Relaxed structures: CoPt3Ni2Si6

In CoPt3Ni2Si6, one Ni atom in 8 (site 1 of 2) was replaced by Li, Al or Fe. All runs used one cell of 48 atoms, in which the atoms and the lattice relaxed.

CoPt3Ni2Si6 (P4mm), relaxed in r2SCAN:
{"group": "P4mm", "cell": {"a": 3.291, "c": 14.438}, "sites": [["Co", "1a", 0, 0, 0.2316], ["Ni", "1a", 0, 0, 0.5466], ["Ni", "1b", 0.5, 0.5, 0.4475], ["Pt", "1a", 0, 0, 0.8935], ["Pt", "1b", 0.5, 0.5, 0.1178], ["Pt", "1b", 0.5, 0.5, 0.7683], ["Si", "1a", 0, 0, 0.065], ["Si", "1a", 0, 0, 0.385], ["Si", "1a", 0, 0, 0.7063], ["Si", "1b", 0.5, 0.5, 0.2875], ["Si", "1b", 0.5, 0.5, 0.6007], ["Si", "1b", 0.5, 0.5, 0.9502]]}

CoPt3Ni2Si6 (P4mm), relaxed in PBEsol:
{"group": "P4mm", "cell": {"a": 3.269, "c": 14.479}, "sites": [["Co", "1a", 0, 0, 0.2316], ["Ni", "1a", 0, 0, 0.5465], ["Ni", "1b", 0.5, 0.5, 0.4474], ["Pt", "1a", 0, 0, 0.8927], ["Pt", "1b", 0.5, 0.5, 0.1182], ["Pt", "1b", 0.5, 0.5, 0.7688], ["Si", "1a", 0, 0, 0.0644], ["Si", "1a", 0, 0, 0.3855], ["Si", "1a", 0, 0, 0.7062], ["Si", "1b", 0.5, 0.5, 0.2874], ["Si", "1b", 0.5, 0.5, 0.6008], ["Si", "1b", 0.5, 0.5, 0.9505]]}

CoPt3Ni2Si6 (P4mm), relaxed in HSE06:
{"group": "P4mm", "cell": {"a": 3.272, "c": 14.435}, "sites": [["Co", "1a", 0, 0, 0.2318], ["Ni", "1a", 0, 0, 0.5461], ["Ni", "1b", 0.5, 0.5, 0.4477], ["Pt", "1a", 0, 0, 0.893], ["Pt", "1b", 0.5, 0.5, 0.1187], ["Pt", "1b", 0.5, 0.5, 0.7685], ["Si", "1a", 0, 0, 0.0652], ["Si", "1a", 0, 0, 0.3844], ["Si", "1a", 0, 0, 0.706], ["Si", "1b", 0.5, 0.5, 0.2871], ["Si", "1b", 0.5, 0.5, 0.6004], ["Si", "1b", 0.5, 0.5, 0.9513]]}

Li substituting for Ni (site 1 of 2) in CoPt3Ni2Si6 (P4mm), 1 in 8, relaxed in r2SCAN:
{"group": "I4mm", "cell": {"a": 6.606, "c": 28.894}, "sites": [["Co", "2a", 0, 0, 0.3843], ["Co", "2a", 0, 0, 0.8863], ["Co", "4b", 0, 0.5, 0.384], ["Li", "2a", 0, 0, 0.7308], ["Ni", "2a", 0, 0, 0.2277], ["Ni", "4b", 0, 0.5, 0.226], ["Ni", "8c", 0.2462, 0.2462, 0.7761], ["Pt", "2a", 0, 0, 0.0529], ["Pt", "2a", 0, 0, 0.5537], ["Pt", "4b", 0, 0.5, 0.0531], ["Pt", "8c", 0.2491, 0.2491, 0.1152], ["Pt", "8c", 0.2493, 0.2493, 0.4412], ["Si", "2a", 0, 0, 0.1459], ["Si", "2a", 0, 0, 0.3082], ["Si", "2a", 0, 0, 0.4677], ["Si", "2a", 0, 0, 0.6454], ["Si", "2a", 0, 0, 0.8114], ["Si", "2a", 0, 0, 0.9677], ["Si", "4b", 0, 0.5, 0.1458], ["Si", "4b", 0, 0.5, 0.3071], ["Si", "4b", 0, 0.5, 0.4673], ["Si", "8c", 0.2371, 0.2371, 0.1989], ["Si", "8c", 0.2492, 0.2492, 0.3566], ["Si", "8c", 0.2496, 0.2496, 0.5248]]}

Li substituting for Ni (site 1 of 2) in CoPt3Ni2Si6 (P4mm), 1 in 8, relaxed in PBEsol:
{"group": "I4mm", "cell": {"a": 6.558, "c": 28.991}, "sites": [["Co", "2a", 0, 0, 0.3842], ["Co", "2a", 0, 0, 0.8862], ["Co", "4b", 0, 0.5, 0.384], ["Li", "2a", 0, 0, 0.7312], ["Ni", "2a", 0, 0, 0.2274], ["Ni", "4b", 0, 0.5, 0.226], ["Ni", "8c", 0.247, 0.247, 0.7761], ["Pt", "2a", 0, 0, 0.0533], ["Pt", "2a", 0, 0, 0.5539], ["Pt", "4b", 0, 0.5, 0.0534], ["Pt", "8c", 0.2494, 0.2494, 0.441], ["Pt", "8c", 0.2495, 0.2495, 0.115], ["Si", "2a", 0, 0, 0.146], ["Si", "2a", 0, 0, 0.3077], ["Si", "2a", 0, 0, 0.468], ["Si", "2a", 0, 0, 0.6463], ["Si", "2a", 0, 0, 0.8111], ["Si", "2a", 0, 0, 0.968], ["Si", "4b", 0, 0.5, 0.1459], ["Si", "4b", 0, 0.5, 0.3069], ["Si", "4b", 0, 0.5, 0.4676], ["Si", "8c", 0.2392, 0.2392, 0.1988], ["Si", "8c", 0.2492, 0.2492, 0.3567], ["Si", "8c", 0.2496, 0.2496, 0.5246]]}

Li substituting for Ni (site 1 of 2) in CoPt3Ni2Si6 (P4mm), 1 in 8, relaxed in HSE06:
{"group": "I4mm", "cell": {"a": 6.564, "c": 28.902}, "sites": [["Co", "2a", 0, 0, 0.3842], ["Co", "2a", 0, 0, 0.8863], ["Co", "4b", 0, 0.5, 0.3839], ["Li", "2a", 0, 0, 0.7315], ["Ni", "2a", 0, 0, 0.2281], ["Ni", "4b", 0, 0.5, 0.2262], ["Ni", "8c", 0.2457, 0.2457, 0.7758], ["Pt", "2a", 0, 0, 0.0532], ["Pt", "2a", 0, 0, 0.554], ["Pt", "4b", 0, 0.5, 0.0533], ["Pt", "8c", 0.2492, 0.2492, 0.4408], ["Pt", "8c", 0.2495, 0.2495, 0.1152], ["Si", "2a", 0, 0, 0.1458], ["Si", "2a", 0, 0, 0.3086], ["Si", "2a", 0, 0, 0.4677], ["Si", "2a", 0, 0, 0.6461], ["Si", "2a", 0, 0, 0.8119], ["Si", "2a", 0, 0, 0.9676], ["Si", "4b", 0, 0.5, 0.146], ["Si", "4b", 0, 0.5, 0.3073], ["Si", "4b", 0, 0.5, 0.4673], ["Si", "8c", 0.2385, 0.2385, 0.1989], ["Si", "8c", 0.2494, 0.2494, 0.3568], ["Si", "8c", 0.2496, 0.2496, 0.5243]]}

Al substituting for Ni (site 1 of 2) in CoPt3Ni2Si6 (P4mm), 1 in 8, relaxed in r2SCAN:
{"group": "I4mm", "cell": {"a": 6.636, "c": 28.823}, "sites": [["Al", "2a", 0, 0, 0.73], ["Co", "2a", 0, 0, 0.384], ["Co", "2a", 0, 0, 0.8873], ["Co", "4b", 0, 0.5, 0.3841], ["Ni", "2a", 0, 0, 0.2284], ["Ni", "4b", 0, 0.5, 0.2261], ["Ni", "8c", 0.2405, 0.2405, 0.7757], ["Pt", "2a", 0, 0, 0.0532], ["Pt", "2a", 0, 0, 0.5531], ["Pt", "4b", 0, 0.5, 0.0531], ["Pt", "8c", 0.2494, 0.2494, 0.4412], ["Pt", "8c", 0.2499, 0.2499, 0.1154], ["Si", "2a", 0, 0, 0.146], ["Si", "2a", 0, 0, 0.3079], ["Si", "2a", 0, 0, 0.4672], ["Si", "2a", 0, 0, 0.6432], ["Si", "2a", 0, 0, 0.8131], ["Si", "2a", 0, 0, 0.968], ["Si", "4b", 0, 0.5, 0.146], ["Si", "4b", 0, 0.5, 0.3073], ["Si", "4b", 0, 0.5, 0.4673], ["Si", "8c", 0.2309, 0.2309, 0.1988], ["Si", "8c", 0.2487, 0.2487, 0.3565], ["Si", "8c", 0.2499, 0.2499, 0.525]]}

Al substituting for Ni (site 1 of 2) in CoPt3Ni2Si6 (P4mm), 1 in 8, relaxed in PBEsol:
{"group": "I4mm", "cell": {"a": 6.591, "c": 28.91}, "sites": [["Al", "2a", 0, 0, 0.7303], ["Co", "2a", 0, 0, 0.3841], ["Co", "2a", 0, 0, 0.8872], ["Co", "4b", 0, 0.5, 0.3842], ["Ni", "2a", 0, 0, 0.2279], ["Ni", "4b", 0, 0.5, 0.2259], ["Ni", "8c", 0.2428, 0.2428, 0.776], ["Pt", "2a", 0, 0, 0.0535], ["Pt", "2a", 0, 0, 0.5534], ["Pt", "4b", 0, 0.5, 0.0535], ["Pt", "8c", 0.2494, 0.2494, 0.4411], ["Pt", "8c", 0.2499, 0.2499, 0.1151], ["Si", "2a", 0, 0, 0.1459], ["Si", "2a", 0, 0, 0.3075], ["Si", "2a", 0, 0, 0.4676], ["Si", "2a", 0, 0, 0.6437], ["Si", "2a", 0, 0, 0.813], ["Si", "2a", 0, 0, 0.9682], ["Si", "4b", 0, 0.5, 0.1459], ["Si", "4b", 0, 0.5, 0.307], ["Si", "4b", 0, 0.5, 0.4676], ["Si", "8c", 0.2326, 0.2326, 0.1987], ["Si", "8c", 0.2485, 0.2485, 0.3567], ["Si", "8c", 0.2498, 0.2498, 0.5248]]}

Al substituting for Ni (site 1 of 2) in CoPt3Ni2Si6 (P4mm), 1 in 8, relaxed in HSE06:
{"group": "I4mm", "cell": {"a": 6.597, "c": 28.823}, "sites": [["Al", "2a", 0, 0, 0.7307], ["Co", "2a", 0, 0, 0.384], ["Co", "2a", 0, 0, 0.8873], ["Co", "4b", 0, 0.5, 0.3841], ["Ni", "2a", 0, 0, 0.2286], ["Ni", "4b", 0, 0.5, 0.2264], ["Ni", "8c", 0.2435, 0.2435, 0.7755], ["Pt", "2a", 0, 0, 0.0534], ["Pt", "2a", 0, 0, 0.5534], ["Pt", "4b", 0, 0.5, 0.0535], ["Pt", "8c", 0.2493, 0.2493, 0.4408], ["Pt", "8c", 0.2498, 0.2498, 0.1152], ["Si", "2a", 0, 0, 0.1462], ["Si", "2a", 0, 0, 0.3083], ["Si", "2a", 0, 0, 0.4674], ["Si", "2a", 0, 0, 0.6437], ["Si", "2a", 0, 0, 0.8137], ["Si", "2a", 0, 0, 0.9679], ["Si", "4b", 0, 0.5, 0.146], ["Si", "4b", 0, 0.5, 0.3075], ["Si", "4b", 0, 0.5, 0.4673], ["Si", "8c", 0.2315, 0.2315, 0.1987], ["Si", "8c", 0.2488, 0.2488, 0.3568], ["Si", "8c", 0.2498, 0.2498, 0.5244]]}

Fe substituting for Ni (site 1 of 2) in CoPt3Ni2Si6 (P4mm), 1 in 8, relaxed in r2SCAN:
{"group": "I4mm", "cell": {"a": 6.565, "c": 28.959}, "sites": [["Co", "2a", 0, 0, 0.3848], ["Co", "2a", 0, 0, 0.8833], ["Co", "4b", 0, 0.5, 0.3843], ["Fe", "2a", 0, 0, 0.727], ["Ni", "2a", 0, 0, 0.2254], ["Ni", "4b", 0, 0.5, 0.2268], ["Ni", "8c", 0.2419, 0.2419, 0.2769], ["Pt", "2a", 0, 0, 0.0529], ["Pt", "2a", 0, 0, 0.5527], ["Pt", "4b", 0, 0.5, 0.0529], ["Pt", "8c", 0.2491, 0.2491, 0.941], ["Pt", "8c", 0.2499, 0.2499, 0.6157], ["Si", "2a", 0, 0, 0.1474], ["Si", "2a", 0, 0, 0.3074], ["Si", "2a", 0, 0, 0.4675], ["Si", "2a", 0, 0, 0.6489], ["Si", "2a", 0, 0, 0.806], ["Si", "2a", 0, 0, 0.9676], ["Si", "4b", 0, 0.5, 0.1469], ["Si", "4b", 0, 0.5, 0.3074], ["Si", "4b", 0, 0.5, 0.4675], ["Si", "8c", 0.2408, 0.2408, 0.6999], ["Si", "8c", 0.2498, 0.2498, 0.356], ["Si", "8c", 0.2499, 0.2499, 0.0248]]}

Fe substituting for Ni (site 1 of 2) in CoPt3Ni2Si6 (P4mm), 1 in 8, relaxed in PBEsol:
{"group": "I4mm", "cell": {"a": 6.525, "c": 29.027}, "sites": [["Co", "2a", 0, 0, 0.3848], ["Co", "2a", 0, 0, 0.8834], ["Co", "4b", 0, 0.5, 0.3843], ["Fe", "2a", 0, 0, 0.7269], ["Ni", "2a", 0, 0, 0.2256], ["Ni", "4b", 0, 0.5, 0.2269], ["Ni", "8c", 0.2424, 0.2424, 0.2769], ["Pt", "2a", 0, 0, 0.0533], ["Pt", "2a", 0, 0, 0.5531], ["Pt", "4b", 0, 0.5, 0.0533], ["Pt", "8c", 0.2492, 0.2492, 0.9408], ["Pt", "8c", 0.2497, 0.2497, 0.6155], ["Si", "2a", 0, 0, 0.1475], ["Si", "2a", 0, 0, 0.3073], ["Si", "2a", 0, 0, 0.4678], ["Si", "2a", 0, 0, 0.6488], ["Si", "2a", 0, 0, 0.8058], ["Si", "2a", 0, 0, 0.968], ["Si", "4b", 0, 0.5, 0.1469], ["Si", "4b", 0, 0.5, 0.3072], ["Si", "4b", 0, 0.5, 0.4678], ["Si", "8c", 0.242, 0.242, 0.6999], ["Si", "8c", 0.2499, 0.2499, 0.3561], ["Si", "8c", 0.2499, 0.2499, 0.0247]]}

Fe substituting for Ni (site 1 of 2) in CoPt3Ni2Si6 (P4mm), 1 in 8, relaxed in HSE06:
{"group": "I4mm", "cell": {"a": 6.523, "c": 28.977}, "sites": [["Co", "2a", 0, 0, 0.3847], ["Co", "2a", 0, 0, 0.8829], ["Co", "4b", 0, 0.5, 0.3841], ["Fe", "2a", 0, 0, 0.727], ["Ni", "2a", 0, 0, 0.2255], ["Ni", "4b", 0, 0.5, 0.2272], ["Ni", "8c", 0.2428, 0.2428, 0.2768], ["Pt", "2a", 0, 0, 0.0531], ["Pt", "2a", 0, 0, 0.5527], ["Pt", "4b", 0, 0.5, 0.053], ["Pt", "8c", 0.2487, 0.2487, 0.9406], ["Pt", "8c", 0.2495, 0.2495, 0.6157], ["Si", "2a", 0, 0, 0.1478], ["Si", "2a", 0, 0, 0.3077], ["Si", "2a", 0, 0, 0.4671], ["Si", "2a", 0, 0, 0.6496], ["Si", "2a", 0, 0, 0.8059], ["Si", "2a", 0, 0, 0.9677], ["Si", "4b", 0, 0.5, 0.1473], ["Si", "4b", 0, 0.5, 0.3077], ["Si", "4b", 0, 0.5, 0.4673], ["Si", "8c", 0.2404, 0.2404, 0.7002], ["Si", "8c", 0.2496, 0.2496, 0.3562], ["Si", "8c", 0.2499, 0.2499, 0.0242]]}
